Relaxed structures: Zr2TaNb2N5

In Zr2TaNb2N5, a fraction x of the Zr atoms was replaced by Hf. Every composition used one cell of 10 atoms with 2 of these sites, and the atoms and the lattice relaxed.

Hf2TaNb2N5 (Imm2), unstable to distortion according to a learned potential, relaxed in PBE (VASP):
{"group": "Imm2", "cell": {"a": 3.145, "b": 4.434, "c": 16.002}, "sites": [["Hf", "2b", 0, 0.5, 0.0027], ["Hf", "2b", 0, 0.5, 0.1991], ["N", "2a", 0, 0, 0.2027], ["N", "2a", 0, 0, 0.4054], ["N", "2a", 0, 0, 0.6009], ["N", "2a", 0, 0, 0.7967], ["N", "2a", 0, 0, 0.9936], ["Nb", "2b", 0, 0.5, 0.599], ["Nb", "2b", 0, 0.5, 0.807], ["Ta", "2b", 0, 0.5, 0.3929]]}
